Relaxed structures from a DFT study of Co on Al's site in AlN (P63mc)

They can include metastable forms and reference structures, such as a clean host or a free molecule. Learned potentials proposed many of the starting structures, and made any amorphous part.

A periodic cell (Al77CoN78, atomic moments summing to 3.6 μB), relaxed in r2SCAN:
156
Lattice="10.8748 2.6908 4.9791 6.2141 5.3816 -9.9581 -1.5535 8.0724 9.9581" pbc="T T T"
Al 7.769 6.273 -7.46
N 4.654 6.275 -5.554
N 7.769 6.277 -5.558
N 10.873 6.278 -5.559
Al 4.659 4.483 -4.968
Al 7.767 4.485 -4.969
Al 6.212 7.176 -4.977
Al 9.32 7.176 -4.969
Al 12.427 7.175 -4.97
N 4.661 4.485 -3.07
N 7.767 4.485 -3.07
N 6.213 7.177 -3.075
N 9.321 7.177 -3.069
N 12.427 7.175 -3.07
N 15.532 7.171 -3.067
N 7.767 9.868 -3.07
N 10.872 9.868 -3.07
N 13.975 9.867 -3.067
Al 3.108 3.588 -2.482
Al 6.214 3.588 -2.481
Al 4.661 6.28 -2.482
Al 7.766 6.28 -2.483
Al 10.874 6.278 -2.482
Al 13.979 6.276 -2.48
Al 6.213 8.97 -2.483
Al 9.319 8.971 -2.481
Al 12.423 8.969 -2.479
Al 15.521 8.962 -2.474
N 1.604 0.884 -0.606
N 3.112 3.591 -0.582
N 6.216 3.589 -0.581
N 4.663 6.28 -0.582
N 7.767 6.279 -0.584
N 10.874 6.278 -0.582
N 13.981 6.277 -0.583
N 6.214 8.969 -0.582
N 9.321 8.97 -0.581
N 12.425 8.97 -0.581
N 4.662 11.66 -0.581
N 7.769 11.659 -0.581
N 10.874 11.661 -0.58
N 13.98 11.66 -0.579
Al 3.12 1.801 0.014
Al 1.566 4.492 0.014
Al 4.664 4.487 0.008
Al 7.768 4.486 0.007
Al 10.874 4.484 0.005
Al 3.111 7.178 0.009
Al 6.215 7.176 0.008
Al 9.32 7.176 0.004
Al 12.429 7.176 0.005
Al 4.662 9.866 0.008
Al 7.768 9.866 0.008
Al 10.873 9.867 0.01
Al 13.978 9.866 0.012
Al 6.215 12.556 0.01
Al 9.321 12.559 0.009
Al 12.427 12.557 0.011
N 3.107 1.795 1.912
N 1.553 4.484 1.911
N 4.66 4.486 1.909
N 7.767 4.486 1.908
N 10.873 4.484 1.906
N 3.108 7.176 1.908
N 6.214 7.176 1.908
N 9.318 7.176 1.902
N 12.431 7.177 1.903
N 4.661 9.867 1.908
N 7.767 9.866 1.908
N 10.874 9.865 1.91
N 13.981 9.867 1.91
N 6.213 12.555 1.907
N 9.32 12.558 1.91
N 12.427 12.557 1.91
N 15.534 12.558 1.91
N -0.011 1.789 1.96
Al 3.106 3.588 2.501
Al 6.214 3.589 2.5
Al 9.321 3.588 2.495
Al 1.554 6.279 2.498
Al 4.661 6.279 2.499
Al 7.768 6.279 2.497
Al 10.875 6.282 2.485
Al 3.107 8.969 2.497
Al 6.213 8.97 2.498
Al 9.32 8.968 2.498
Al 12.428 8.969 2.499
Al 4.66 11.66 2.5
Al 7.768 11.66 2.498
Al 10.873 11.659 2.499
Al 13.981 11.661 2.5
Al 9.322 14.351 2.5
Al 12.429 14.351 2.501
N -0.002 3.592 4.401
N 3.104 3.588 4.4
N 6.205 3.588 4.399
N 9.271 3.558 4.397
N 1.554 6.279 4.397
N 4.659 6.28 4.399
N 7.766 6.28 4.397
N 10.888 6.33 4.374
N 3.107 8.97 4.396
N 6.213 8.969 4.398
N 9.318 8.97 4.397
N 12.434 8.976 4.399
N 4.66 11.66 4.399
N 7.766 11.66 4.398
N 10.873 11.657 4.399
N 13.982 11.662 4.399
N 12.424 14.343 4.401
Al 1.552 4.486 4.989
Al 4.655 4.486 4.989
Al 7.752 4.491 4.994
Co 10.867 4.482 4.977
Al 3.106 7.177 4.988
Al 6.212 7.176 4.988
Al 9.318 7.176 4.988
Al 1.554 9.866 4.984
Al 4.66 9.866 4.988
Al 7.766 9.867 4.987
Al 10.874 9.863 4.987
Al 9.32 12.556 4.988
Al 12.425 12.552 4.989
Al 13.98 15.231 4.994
N -0.001 7.173 6.882
N 3.106 7.177 6.888
N 6.213 7.176 6.888
N 9.317 7.176 6.886
N 1.556 9.869 6.881
N 4.661 9.867 6.887
N 7.766 9.867 6.887
N 10.874 9.865 6.887
N 9.32 12.556 6.888
N 12.427 12.555 6.888
Al 1.552 6.28 7.478
Al 4.659 6.28 7.479
Al 7.765 6.278 7.48
Al 10.869 6.285 7.478
Al 0.003 8.969 7.464
Al 3.107 8.972 7.478
Al 6.213 8.97 7.478
Al 9.319 8.969 7.476
Al 7.766 11.66 7.477
Al 10.873 11.658 7.476
N 3.116 8.972 9.378
N 6.216 8.969 9.378
N 9.32 8.969 9.375
N 7.768 11.66 9.377
N 10.874 11.659 9.376
Al 9.319 7.176 9.969
Al 4.665 9.868 9.969
Al 7.768 9.866 9.966
Al 10.875 9.864 9.963
N 4.662 9.867 11.869
N 7.768 9.866 11.866
Al 9.321 8.97 12.456

A periodic cell (Al77CoN78, charge +2), relaxed in r2SCAN:
156
Lattice="10.8748 2.6908 4.9791 6.2141 5.3816 -9.9581 -1.5535 8.0724 9.9581" pbc="T T T"
Al 7.811 6.252 -7.469
N 4.674 6.283 -5.586
N 7.76 6.282 -5.587
N 10.877 6.281 -5.562
Al 4.665 4.482 -4.973
Al 6.217 7.173 -4.964
Al 9.323 7.176 -4.97
Al 12.427 7.177 -4.965
N 4.662 4.487 -3.077
N 7.769 4.487 -3.075
N 6.216 7.174 -3.074
N 9.318 7.174 -3.074
N 12.43 7.177 -3.07
N 15.536 7.171 -3.074
N 7.765 9.866 -3.076
N 10.876 9.866 -3.074
N 13.979 9.871 -3.074
Al 3.114 3.592 -2.49
Al 6.216 3.588 -2.486
Al 4.663 6.278 -2.48
Al 7.769 6.277 -2.478
Al 10.873 6.281 -2.486
Al 13.973 6.27 -2.478
Al 15.491 8.944 -2.488
Al 6.216 8.967 -2.481
Al 9.32 8.97 -2.485
Al 12.418 8.967 -2.477
N 1.487 0.936 -0.571
N 3.113 3.592 -0.587
N 6.214 3.585 -0.583
N 4.657 6.28 -0.582
N 7.768 6.279 -0.577
N 10.874 6.284 -0.583
N 13.984 6.28 -0.58
N 6.214 8.971 -0.583
N 9.319 8.975 -0.583
N 12.432 8.971 -0.581
N 4.657 11.652 -0.589
N 7.755 11.678 -0.585
N 10.871 11.662 -0.583
N 13.981 11.659 -0.58
Al 3.138 1.832 0.028
Al 1.602 4.493 0.027
Al 4.675 4.493 0.006
Al 7.766 4.484 -0.002
Al 10.875 4.484 -0.035
Al 3.104 7.175 0.004
Al 6.212 7.177 0.006
Al 9.319 7.181 -0.001
Al 12.43 7.178 0
Al 4.656 9.848 0.006
Al 7.766 9.867 0.006
Al 10.875 9.869 0.007
Al 13.983 9.868 0.007
Al 6.194 12.509 0.027
Al 9.321 12.555 0.011
Al 12.424 12.555 0.011
N -0.001 1.794 1.81
N 3.109 1.798 1.905
N 1.559 4.485 1.904
N 4.663 4.486 1.905
N 7.773 4.485 1.912
N 10.874 4.484 1.875
N 3.105 7.174 1.902
N 6.211 7.176 1.905
N 9.322 7.171 1.913
N 12.425 7.169 1.914
N 4.658 9.865 1.902
N 7.766 9.864 1.905
N 10.874 9.864 1.908
N 13.985 9.86 1.904
N 6.21 12.551 1.904
N 9.317 12.558 1.908
N 12.428 12.558 1.91
N 15.539 12.553 1.902
Al 9.333 3.594 2.427
Al 10.873 6.264 2.426
Al 3.118 3.594 2.508
Al 6.215 3.587 2.491
Al 1.556 6.289 2.501
Al 4.659 6.281 2.498
Al 7.758 6.284 2.491
Al 3.106 8.967 2.498
Al 6.211 8.969 2.497
Al 9.322 8.971 2.49
Al 12.427 8.97 2.488
Al 4.659 11.646 2.508
Al 7.776 11.652 2.501
Al 10.874 11.659 2.494
Al 13.982 11.656 2.491
Al 9.332 14.347 2.499
Al 12.425 14.35 2.489
N 0.003 3.573 4.372
N 3.113 3.585 4.397
N 6.235 3.588 4.394
N 9.386 3.626 4.408
N 10.873 6.2 4.408
N 1.553 6.273 4.397
N 4.66 6.276 4.396
N 7.76 6.283 4.392
N 3.107 8.967 4.397
N 6.216 8.971 4.397
N 9.33 8.951 4.393
N 12.416 8.951 4.392
N 4.662 11.659 4.397
N 7.77 11.659 4.396
N 10.874 11.66 4.395
N 13.974 11.657 4.392
N 12.436 14.369 4.393
Al 1.559 4.482 4.985
Al 4.663 4.488 4.988
Al 7.735 4.524 5.008
Co 10.873 4.484 4.97
Al 3.107 7.174 4.986
Al 6.198 7.184 4.987
Al 9.27 7.184 5.008
Al 1.558 9.865 4.978
Al 4.66 9.864 4.988
Al 7.765 9.866 4.987
Al 10.873 9.868 4.989
Al 6.214 12.553 4.987
Al 9.323 12.557 4.991
Al 12.426 12.557 4.984
Al 13.997 15.2 5.007
N -0.003 7.18 6.892
N 3.104 7.175 6.885
N 6.213 7.175 6.885
N 9.316 7.176 6.885
N 1.548 9.867 6.892
N 4.659 9.866 6.888
N 7.768 9.864 6.884
N 10.875 9.863 6.886
N 9.323 12.557 6.891
N 12.43 12.558 6.883
Al -0.012 8.977 7.405
Al 1.555 6.278 7.469
Al 4.658 6.279 7.477
Al 7.757 6.285 7.489
Al 10.875 6.329 7.469
Al 3.108 8.966 7.469
Al 6.212 8.969 7.476
Al 9.319 8.98 7.48
Al 7.767 11.659 7.471
Al 10.877 11.659 7.471
N 3.084 8.969 9.373
N 6.209 8.966 9.377
N 9.322 8.965 9.379
N 7.764 11.655 9.376
N 10.88 11.657 9.375
Al 9.32 7.17 9.963
Al 4.659 9.864 9.962
Al 7.764 9.86 9.956
Al 10.877 9.862 9.958
N 4.66 9.869 11.862
N 7.769 9.87 11.871
Al 9.321 8.96 12.445

A periodic cell (Al77CoN78, charge -1, atomic moments summing to 2.7 μB), relaxed in r2SCAN:
156
Lattice="10.8748 2.6908 4.9791 6.2141 5.3816 -9.9581 -1.5535 8.0724 9.9581" pbc="T T T"
Al 7.764 6.283 -7.453
N 10.876 6.277 -5.558
N 4.645 6.269 -5.542
N 7.782 6.271 -5.541
Al 4.655 4.482 -4.967
Al 7.768 4.485 -4.968
Al 6.212 7.178 -4.998
Al 9.323 7.176 -4.968
Al 12.431 7.178 -4.973
N 4.662 4.481 -3.068
N 7.769 4.48 -3.067
N 6.215 7.176 -3.082
N 9.326 7.177 -3.067
N 12.429 7.176 -3.071
N 15.533 7.17 -3.065
N 7.771 9.868 -3.067
N 10.872 9.869 -3.069
N 13.976 9.868 -3.064
Al 3.104 3.585 -2.478
Al 6.214 3.586 -2.479
Al 4.663 6.279 -2.489
Al 7.767 6.28 -2.492
Al 10.878 6.277 -2.482
Al 13.984 6.278 -2.485
Al 6.214 8.969 -2.488
Al 9.322 8.971 -2.479
Al 12.429 8.972 -2.482
Al 15.538 8.972 -2.475
N 1.653 0.842 -0.611
N 3.111 3.59 -0.58
N 6.217 3.586 -0.582
N 4.664 6.279 -0.585
N 7.767 6.28 -0.592
N 10.877 6.275 -0.586
N 13.98 6.275 -0.587
N 6.215 8.966 -0.584
N 9.324 8.965 -0.581
N 12.424 8.969 -0.582
N 7.778 11.643 -0.575
N 4.662 11.658 -0.579
N 10.877 11.658 -0.577
N 13.982 11.66 -0.576
Al 3.108 1.787 0.011
Al 4.66 4.483 0.006
Al 7.769 4.487 0.004
Al 10.877 4.483 0.017
Al 3.112 7.179 0.006
Al 6.216 7.173 0.006
Al 9.323 7.171 0.004
Al 12.429 7.174 0.006
Al 4.662 9.871 0.006
Al 7.771 9.86 0.009
Al 10.874 9.863 0.012
Al 13.978 9.863 0.013
Al 6.221 12.563 0.011
Al 9.321 12.558 0.01
Al 12.43 12.557 0.011
N 3.114 1.796 1.918
N 1.556 4.49 1.914
N 4.66 4.489 1.907
N 7.763 4.491 1.895
N 10.876 4.484 1.909
N 3.109 7.178 1.906
N 6.212 7.176 1.907
N 9.314 7.176 1.895
N 12.434 7.177 1.897
N 4.66 9.866 1.907
N 7.765 9.864 1.909
N 10.873 9.862 1.912
N 13.98 9.868 1.913
N 6.215 12.553 1.917
N 9.32 12.557 1.912
N 12.426 12.555 1.91
N 15.532 12.559 1.914
N -0.001 1.795 2.052
Al 3.103 3.588 2.497
Al 6.216 3.594 2.502
Al 9.318 3.587 2.513
Al 1.555 6.277 2.496
Al 4.66 6.279 2.501
Al 7.77 6.277 2.5
Al 10.874 6.282 2.512
Al 3.107 8.97 2.497
Al 6.212 8.969 2.5
Al 9.318 8.963 2.502
Al 12.429 8.964 2.503
Al 4.659 11.665 2.497
Al 7.764 11.66 2.498
Al 10.872 11.658 2.498
Al 13.981 11.661 2.501
Al 9.322 14.354 2.499
Al 12.434 14.352 2.504
N 9.222 3.532 4.366
N -0.002 3.607 4.416
N 3.101 3.589 4.401
N 6.193 3.591 4.4
N 1.557 6.283 4.397
N 4.657 6.282 4.401
N 7.761 6.281 4.398
N 10.874 6.39 4.365
N 3.107 8.971 4.395
N 6.211 8.97 4.4
N 9.308 8.982 4.4
N 12.439 8.985 4.401
N 4.659 11.661 4.401
N 7.766 11.661 4.4
N 10.872 11.656 4.397
N 13.984 11.663 4.4
N 12.42 14.333 4.401
Al 1.55 4.49 4.991
Al 4.652 4.486 4.989
Al 7.767 4.478 4.989
Co 10.875 4.484 5.009
Al 3.105 7.18 4.99
Al 6.215 7.174 4.989
Al 9.326 7.175 4.988
Al 12.421 7.177 4.988
Al 1.552 9.866 4.986
Al 4.658 9.868 4.987
Al 7.764 9.87 4.988
Al 10.873 9.86 4.985
Al 9.321 12.556 4.985
Al 12.425 12.551 4.988
Al 13.977 15.253 4.988
N 0 7.169 6.877
N 3.106 7.178 6.891
N 6.211 7.177 6.89
N 9.315 7.179 6.893
N 1.559 9.87 6.876
N 4.662 9.866 6.886
N 7.765 9.868 6.888
N 10.874 9.865 6.886
N 9.322 12.556 6.884
N 12.427 12.553 6.887
Al 1.55 6.28 7.485
Al 4.659 6.28 7.481
Al 7.77 6.276 7.478
Al 10.873 6.275 7.483
Al 0.004 8.967 7.494
Al 3.105 8.974 7.485
Al 6.214 8.969 7.479
Al 9.32 8.966 7.475
Al 7.77 11.66 7.479
Al 10.874 11.657 7.476
N 3.13 8.971 9.382
N 6.22 8.969 9.377
N 9.322 8.972 9.372
N 7.769 11.661 9.375
N 10.875 11.659 9.372
Al 9.32 7.181 9.971
Al 4.67 9.867 9.972
Al 7.772 9.867 9.966
Al 10.875 9.865 9.966
N 4.666 9.869 11.872
N 7.769 9.861 11.856
Al 9.322 8.975 12.46

A periodic cell (Al77CoN78, charge +1, atomic moments summing to 4.4 μB), relaxed in r2SCAN:
156
Lattice="10.8748 2.6908 4.9791 6.2141 5.3816 -9.9581 -1.5535 8.0724 9.9581" pbc="T T T"
Al 7.796 6.262 -7.453
N 4.662 6.281 -5.565
N 7.765 6.28 -5.565
N 10.875 6.279 -5.559
Al 4.662 4.483 -4.968
Al 7.767 4.482 -4.967
Al 6.214 7.176 -4.965
Al 9.323 7.177 -4.967
Al 12.427 7.175 -4.968
N 4.66 4.487 -3.071
N 7.765 4.487 -3.071
N 6.213 7.176 -3.072
N 9.318 7.176 -3.071
N 12.428 7.176 -3.069
N 15.537 7.175 -3.073
N 7.765 9.867 -3.071
N 10.873 9.866 -3.071
N 13.981 9.867 -3.073
Al 3.111 3.591 -2.486
Al 6.214 3.588 -2.482
Al 4.66 6.281 -2.479
Al 7.766 6.28 -2.48
Al 10.872 6.279 -2.482
Al 13.976 6.274 -2.48
Al 6.214 8.969 -2.48
Al 9.319 8.97 -2.48
Al 12.42 8.968 -2.478
Al 15.507 8.954 -2.474
N 1.564 0.891 -0.588
N 3.11 3.589 -0.584
N 6.214 3.588 -0.581
N 4.661 6.279 -0.581
N 7.767 6.279 -0.581
N 10.875 6.281 -0.58
N 13.983 6.28 -0.581
N 6.214 8.969 -0.582
N 9.321 8.97 -0.581
N 12.428 8.971 -0.58
N 4.661 11.657 -0.584
N 7.766 11.661 -0.582
N 10.872 11.661 -0.58
N 13.98 11.661 -0.58
Al 3.134 1.811 0.017
Al 1.582 4.498 0.017
Al 4.669 4.49 0.01
Al 7.766 4.487 0.003
Al 10.874 4.484 -0.011
Al 3.111 7.177 0.01
Al 6.214 7.176 0.009
Al 9.319 7.177 0.002
Al 12.43 7.178 0.004
Al 4.661 9.857 0.01
Al 7.768 9.862 0.01
Al 10.873 9.868 0.009
Al 13.978 9.869 0.012
Al 6.213 12.526 0.017
Al 9.322 12.556 0.011
Al 12.425 12.557 0.01
N 0 1.794 1.908
N 3.108 1.794 1.906
N 1.555 4.484 1.906
N 4.66 4.484 1.909
N 7.767 4.485 1.91
N 10.875 4.484 1.897
N 3.108 7.176 1.909
N 6.214 7.176 1.908
N 9.321 7.175 1.909
N 12.428 7.175 1.91
N 4.662 9.868 1.908
N 7.769 9.866 1.909
N 10.875 9.866 1.909
N 13.982 9.867 1.908
N 6.215 12.556 1.906
N 9.322 12.557 1.909
N 12.428 12.557 1.909
N 15.536 12.556 1.908
Al 3.112 3.59 2.505
Al 6.213 3.585 2.497
Al 9.323 3.588 2.458
Al 1.556 6.285 2.499
Al 4.661 6.279 2.498
Al 7.764 6.281 2.491
Al 10.874 6.277 2.458
Al 3.108 8.97 2.498
Al 6.215 8.969 2.498
Al 9.323 8.972 2.496
Al 12.428 8.973 2.496
Al 4.662 11.655 2.505
Al 7.775 11.655 2.502
Al 10.876 11.66 2.5
Al 13.981 11.66 2.499
Al 9.329 14.347 2.502
Al 12.427 14.349 2.497
N -0.001 3.585 4.393
N 3.107 3.588 4.399
N 6.216 3.588 4.398
N 9.312 3.582 4.391
N 1.553 6.277 4.397
N 4.659 6.278 4.397
N 7.765 6.28 4.394
N 10.875 6.289 4.391
N 3.107 8.969 4.398
N 6.213 8.97 4.397
N 9.322 8.967 4.398
N 12.428 8.967 4.398
N 4.66 11.661 4.399
N 7.767 11.661 4.399
N 10.874 11.659 4.4
N 13.982 11.659 4.398
N 12.429 14.352 4.399
Al 1.556 4.485 4.991
Al 4.658 4.488 4.99
Al 7.743 4.503 4.996
Co 10.875 4.484 4.982
Al 3.107 7.176 4.988
Al 6.206 7.18 4.987
Al 9.293 7.188 4.995
Al 1.556 9.866 4.982
Al 4.66 9.865 4.989
Al 7.764 9.868 4.988
Al 10.875 9.867 4.99
Al 9.321 12.557 4.99
Al 12.428 12.552 4.988
Al 13.985 15.216 4.996
N -0.002 7.175 6.889
N 3.107 7.175 6.888
N 6.214 7.174 6.886
N 9.32 7.175 6.885
N 1.553 9.868 6.889
N 4.659 9.867 6.889
N 7.766 9.866 6.887
N 10.875 9.865 6.889
N 9.32 12.557 6.891
N 12.429 12.557 6.888
Al 0 8.97 7.437
Al 1.556 6.278 7.475
Al 4.66 6.278 7.479
Al 7.762 6.281 7.484
Al 10.875 6.31 7.484
Al 3.109 8.967 7.475
Al 6.212 8.969 7.477
Al 9.319 8.976 7.478
Al 7.764 11.661 7.475
Al 10.875 11.66 7.475
N 3.105 8.97 9.376
N 6.213 8.969 9.377
N 9.321 8.967 9.377
N 7.766 11.659 9.377
N 10.877 11.658 9.378
Al 9.317 7.175 9.969
Al 4.664 9.868 9.967
Al 7.766 9.864 9.961
Al 10.875 9.863 9.962
N 4.661 9.866 11.867
N 7.768 9.866 11.867
Al 9.321 8.965 12.451

A periodic cell (Al77CoN78, charge -2, atomic moments summing to 1.9 μB), relaxed in r2SCAN:
156
Lattice="10.8748 2.6908 4.9791 6.2141 5.3816 -9.9581 -1.5535 8.0724 9.9581" pbc="T T T"
Al 7.759 6.285 -7.463
N 10.888 6.279 -5.555
N 4.626 6.263 -5.535
N 7.799 6.266 -5.533
Al 6.212 7.18 -5.05
Al 4.65 4.484 -4.967
Al 7.77 4.486 -4.97
Al 9.33 7.176 -4.97
Al 12.448 7.186 -4.975
N 4.658 4.479 -3.066
N 7.764 4.48 -3.069
N 6.21 7.179 -3.105
N 9.326 7.181 -3.068
N 12.428 7.177 -3.07
N 15.532 7.167 -3.058
N 7.77 9.874 -3.063
N 10.868 9.873 -3.064
N 13.968 9.869 -3.058
Al 3.099 3.584 -2.474
Al 6.21 3.586 -2.48
Al 4.664 6.282 -2.501
Al 7.758 6.285 -2.509
Al 10.877 6.28 -2.485
Al 13.985 6.28 -2.486
Al 6.211 8.966 -2.499
Al 9.318 8.974 -2.478
Al 12.427 8.974 -2.482
Al 15.546 8.979 -2.488
N 3.115 3.591 -0.577
N 6.218 3.59 -0.582
N 4.669 6.278 -0.591
N 7.766 6.282 -0.605
N 10.875 6.275 -0.59
N 13.976 6.273 -0.588
N 6.215 8.962 -0.589
N 9.322 8.964 -0.582
N 12.415 8.971 -0.58
N 7.776 11.634 -0.568
N 4.666 11.651 -0.582
N 10.872 11.661 -0.571
N 13.975 11.664 -0.572
Al 3.105 1.786 0.017
Al 4.659 4.483 0.008
Al 7.769 4.492 0.001
Al 10.876 4.484 0.017
Al 3.117 7.176 0.007
Al 6.217 7.173 0.001
Al 9.32 7.17 0
Al 12.427 7.175 0.007
Al 4.666 9.873 0.006
Al 7.768 9.857 0.011
Al 10.868 9.864 0.016
Al 13.973 9.864 0.014
Al 6.209 12.579 0.019
Al 9.31 12.564 0.013
Al 12.425 12.561 0.016
N 3.123 1.796 1.922
N 1.56 4.495 1.918
N 4.662 4.488 1.91
N 7.761 4.496 1.884
N 10.876 4.484 1.901
N 3.114 7.18 1.909
N 6.212 7.177 1.903
N 9.311 7.173 1.886
N 12.435 7.176 1.892
N 4.664 9.868 1.91
N 7.77 9.858 1.912
N 10.872 9.861 1.916
N 13.974 9.87 1.915
N 6.224 12.547 1.925
N 9.326 12.557 1.917
N 12.426 12.559 1.915
N 15.528 12.562 1.914
N 0.002 1.797 2.168
Al 3.102 3.587 2.5
Al 6.224 3.598 2.513
Al 9.318 3.59 2.526
Al 1.557 6.279 2.495
Al 4.663 6.278 2.502
Al 7.771 6.276 2.499
Al 10.871 6.28 2.523
Al 3.111 8.972 2.498
Al 6.215 8.969 2.5
Al 9.32 8.953 2.512
Al 12.428 8.959 2.51
Al 4.662 11.672 2.499
Al 7.769 11.656 2.5
Al 10.876 11.656 2.504
Al 13.981 11.662 2.503
Al 9.329 14.356 2.503
Al 12.443 14.359 2.517
N 9.165 3.503 4.339
N 10.873 6.445 4.347
N -0.004 3.629 4.424
N 3.1 3.594 4.405
N 6.187 3.6 4.407
N 1.557 6.289 4.396
N 4.653 6.286 4.403
N 7.752 6.287 4.394
N 3.106 8.972 4.396
N 6.205 8.972 4.401
N 9.299 8.982 4.405
N 12.448 8.987 4.404
N 10.875 11.649 4.402
N 4.658 11.661 4.405
N 7.77 11.66 4.402
N 13.989 11.659 4.403
N 12.429 14.324 4.409
Al 1.549 4.495 4.994
Al 4.653 4.489 4.992
Al 7.793 4.483 4.992
Co 10.909 4.476 5.018
Al 3.103 7.183 4.995
Al 6.215 7.175 4.991
Al 9.333 7.153 4.993
Al 12.414 7.168 4.991
Al 10.872 9.847 4.983
Al 1.549 9.868 4.987
Al 4.656 9.87 4.99
Al 7.763 9.868 4.989
Al 12.429 12.549 4.99
Al 9.325 12.556 4.984
Al 13.997 15.277 4.993
N -0.002 7.168 6.871
N 3.103 7.181 6.896
N 6.21 7.177 6.894
N 9.312 7.185 6.899
N 1.559 9.872 6.872
N 4.659 9.865 6.888
N 7.761 9.87 6.889
N 10.875 9.866 6.886
N 9.321 12.557 6.884
N 12.428 12.551 6.89
Al 1.544 6.286 7.497
Al 4.657 6.283 7.487
Al 7.774 6.275 7.482
Al 10.872 6.27 7.474
Al 0.002 8.967 7.502
Al 3.099 8.977 7.493
Al 6.212 8.97 7.481
Al 9.318 8.968 7.472
Al 7.766 11.663 7.476
Al 10.874 11.657 7.475
N 0.157 8.885 9.326
N 3.141 8.978 9.387
N 6.22 8.972 9.378
N 9.318 8.977 9.369
N 7.769 11.665 9.369
N 10.873 11.659 9.37
Al 9.317 7.185 9.972
Al 4.673 9.872 9.979
Al 7.772 9.872 9.966
Al 10.872 9.866 9.965
N 7.773 9.861 11.849
N 4.674 9.873 11.879
Al 9.321 8.978 12.462

A periodic cell (Al31CoN32, charge +2), relaxed in HSE06:
64
Lattice="7.7677 2.6908 -4.9791 -1.5535 8.0724 -4.9791 7.7677 2.6908 4.9791" pbc="T T T"
N 4.659 9.858 -8.045
N 7.761 9.862 -8.049
Al 6.215 8.957 -7.451
N 4.651 6.285 -5.563
N 6.218 8.95 -5.554
N 3.085 8.972 -5.558
N 9.306 8.955 -5.559
N 10.879 11.679 -5.557
N 7.77 6.182 -5.532
Co 7.767 4.484 -4.978
Al 3.093 7.181 -4.963
Al 4.658 9.863 -4.979
Al 7.762 9.863 -4.971
Al 10.872 9.867 -4.969
Al 4.63 4.527 -4.946
Al 6.163 7.18 -4.945
Al 9.373 7.186 -4.942
Al 12.445 12.506 -4.943
N 7.767 4.485 -3.182
N 1.545 4.481 -3.067
N 4.658 4.49 -3.071
N 10.874 4.492 -3.071
N 3.101 7.179 -3.066
N 6.207 7.176 -3.069
N 9.328 7.178 -3.064
N 12.44 7.173 -3.064
N 4.659 9.874 -3.069
N 7.763 9.876 -3.061
N 10.871 9.868 -3.075
N 13.988 9.858 -3.062
Al 3.103 3.59 -2.484
Al 6.168 3.56 -2.489
Al 9.368 3.56 -2.486
Al 1.555 6.275 -2.481
Al 4.65 6.284 -2.467
Al 7.768 6.331 -2.489
Al 10.887 6.283 -2.471
Al 3.11 8.97 -2.48
Al 6.21 8.973 -2.484
Al 9.324 8.982 -2.481
Al 12.421 8.972 -2.488
Al 10.864 11.65 -2.481
N 1.467 0.947 -0.553
N 3.114 3.594 -0.584
N 6.226 3.588 -0.606
N 9.317 3.588 -0.602
N 4.657 6.279 -0.574
N 7.773 6.269 -0.605
N 10.894 6.283 -0.575
N 14.065 6.324 -0.554
N 6.212 8.958 -0.584
N 9.305 8.985 -0.58
Al 3.137 1.837 0.033
Al 4.67 4.492 0.003
Al 7.771 4.483 -0.012
Al 10.873 4.49 0.008
Al 6.211 7.161 0.005
Al 9.325 7.178 0.001
Al 7.744 9.818 0.033
N 7.766 4.485 1.882
N 10.863 4.484 1.918
Al 6.228 3.592 2.438
Al 9.306 3.595 2.44
Al 7.768 6.263 2.438

A periodic cell (Al31CoN32, charge +1, net moment 5 μB), relaxed in HSE06:
64
Lattice="7.7677 2.6908 -4.9791 -1.5535 8.0724 -4.9791 7.7677 2.6908 4.9791" pbc="T T T"
N 4.659 9.864 -8.05
N 7.764 9.865 -8.051
Al 3.103 8.963 -7.461
Al 6.213 8.966 -7.458
N 4.658 6.279 -5.563
N 7.768 6.281 -5.563
N 3.104 8.969 -5.561
N 6.216 8.966 -5.56
N 9.315 8.968 -5.562
N 10.872 11.664 -5.562
Al 4.635 4.504 -4.962
Co 7.767 4.484 -4.971
Al 3.102 7.177 -4.97
Al 6.184 7.186 -4.961
Al 9.349 7.189 -4.96
Al 4.66 9.864 -4.974
Al 7.765 9.865 -4.972
Al 10.872 9.867 -4.972
Al 12.43 12.525 -4.96
N 1.551 4.485 -3.071
N 4.658 4.487 -3.073
N 7.764 4.485 -3.074
N 10.873 4.487 -3.072
N 3.105 7.177 -3.071
N 6.21 7.175 -3.072
N 9.321 7.176 -3.071
N 12.428 7.176 -3.07
N 4.66 9.868 -3.071
N 7.765 9.868 -3.068
N 10.872 9.867 -3.074
N 13.981 9.866 -3.07
Al 3.104 3.588 -2.484
Al 6.181 3.569 -2.475
Al 9.35 3.57 -2.476
Al 1.556 6.278 -2.483
Al 4.655 6.281 -2.476
Al 7.766 6.313 -2.477
Al 10.877 6.28 -2.479
Al 3.109 8.968 -2.483
Al 6.212 8.971 -2.484
Al 9.323 8.974 -2.483
Al 12.423 8.972 -2.486
N 1.555 0.896 -0.584
N 3.109 3.589 -0.583
N 6.216 3.587 -0.586
N 9.319 3.589 -0.586
N 4.658 6.279 -0.579
N 7.769 6.276 -0.587
N 10.876 6.278 -0.581
N 13.978 6.276 -0.583
N 6.213 8.966 -0.584
N 9.319 8.972 -0.583
Al 3.131 1.813 0.018
Al 4.662 4.49 0.006
Al 7.766 4.484 0.002
Al 10.874 4.486 0.008
Al 6.21 7.17 0.005
Al 9.322 7.177 0.004
Al 7.762 9.835 0.018
N 7.766 4.485 1.903
N 10.872 4.486 1.911
Al 6.214 3.588 2.46
Al 9.32 3.588 2.46
Al 7.767 6.278 2.459
